Relaxed structures: Hf2TiCN2

One point defect at a time was put into Hf2TiCN2: Hf-on-Ti antisite; Ti-on-Hf antisite (site 2 of 2); B interstitial. The perfect cell has 30 atoms. Its lattice was held, and the atoms relaxed.

A neutral Hf-on-Ti antisite in Hf2TiCN2 (Imm2), 30-atom cell, relaxed in PBE:
30
Lattice="4.7668 2.2548 -4.7644 4.7668 2.2548 4.7644 6.3558 -4.5097 0" pbc="T T T"
N 7.945 0 -4.754
Hf 4.767 2.255 -4.762
C 9.507 -2.255 -3.201
Hf 6.362 -0.009 -3.185
Hf 9.527 0.009 -3.185
C 6.383 2.255 -3.201
Hf 7.945 -2.233 -1.602
N 4.765 0.004 -1.562
N 7.945 0 -1.563
N 11.124 -0.004 -1.562
Hf 7.944 2.233 -1.602
Hf 4.767 2.255 -1.591
N 9.533 -2.262 0.004
N 6.348 -2.236 0.01
N 9.542 2.236 0.01
N 6.356 2.262 0.004
Ti 3.203 -0.015 0.067
Ti 6.356 -0.012 0.058
Ti 9.534 0.012 0.058
Ti 12.687 0.015 0.067
C 4.77 0 1.541
C 7.945 0 1.535
C 11.12 0 1.541
Hf 4.767 2.255 1.541
Hf 7.963 -2.245 1.579
Hf 7.926 2.245 1.579
Hf 6.364 -0.021 3.147
Hf 9.526 0.021 3.147
N 9.516 -2.257 3.178
N 6.373 2.257 3.178

A neutral Ti-on-Hf antisite (site 2 of 2) in Hf2TiCN2 (Imm2), 30-atom cell, relaxed in PBE:
30
Lattice="4.7668 2.2548 -4.7644 4.7668 2.2548 4.7644 6.3558 -4.5097 0" pbc="T T T"
N 7.945 0 -4.754
Ti 4.767 2.255 -4.728
C 9.53 -2.25 -3.228
Hf 6.357 -0.008 -3.195
Hf 9.532 0.008 -3.195
C 6.359 2.25 -3.228
Hf 7.931 -2.284 -1.608
N 4.767 -0.003 -1.564
N 7.945 0 -1.572
N 11.122 0.003 -1.564
Hf 4.767 2.255 -1.583
Hf 7.958 2.284 -1.608
N 6.353 -2.256 0.009
N 9.55 -2.253 0.025
N 6.339 2.253 0.025
N 9.536 2.256 0.009
Ti 12.686 -0.056 0.067
Ti 6.343 0.044 0.059
Ti 9.547 -0.044 0.059
Ti 3.203 0.056 0.067
C 4.766 0.039 1.538
C 7.945 0 1.538
C 11.124 -0.039 1.538
Ti 4.767 2.255 1.541
Hf 7.962 -2.256 1.573
Hf 7.927 2.256 1.573
N 9.55 -2.254 3.183
Hf 6.349 0.03 3.156
Hf 9.54 -0.03 3.156
N 6.339 2.254 3.183

A neutral B interstitial in Hf2TiCN2 (Imm2), 30-atom cell, relaxed in PBE:
31
Lattice="4.7668 2.2548 -4.7644 4.7668 2.2548 4.7644 6.3558 -4.5097 0" pbc="T T T"
B 11.11 -1.466 -3.634
C 9.685 -2.204 -3.316
C 6.173 2.298 -3.336
Hf 6.338 -0.014 -3.214
Hf 9.445 0.056 -3.136
Hf 7.892 2.197 -1.671
Hf 7.952 -2.265 -1.61
N 4.771 -0.006 -1.571
N 7.899 -0.035 -1.57
N 11.123 0.015 -1.498
Hf 4.752 2.241 -1.482
N 9.528 2.155 -0.069
N 9.506 -2.274 -0.002
Ti 3.19 -0.059 0.005
Ti 6.35 0.038 0.021
Ti 12.689 0.031 0.041
Ti 9.554 0.059 0.046
N 6.386 2.245 -0.02
N 12.707 2.234 -0.01
N 6.349 -2.546 0.075
C 4.754 0 1.493
C 7.976 0.005 1.508
C 11.138 -0.008 1.539
Hf 4.776 2.237 1.494
Hf 8.024 -2.193 1.612
Hf 7.94 2.241 1.551
N 9.538 -2.294 3.134
Hf 6.391 -0.055 3.096
N 6.408 2.227 3.106
Hf 9.556 0.007 3.156
Ti 4.795 1.897 4.318
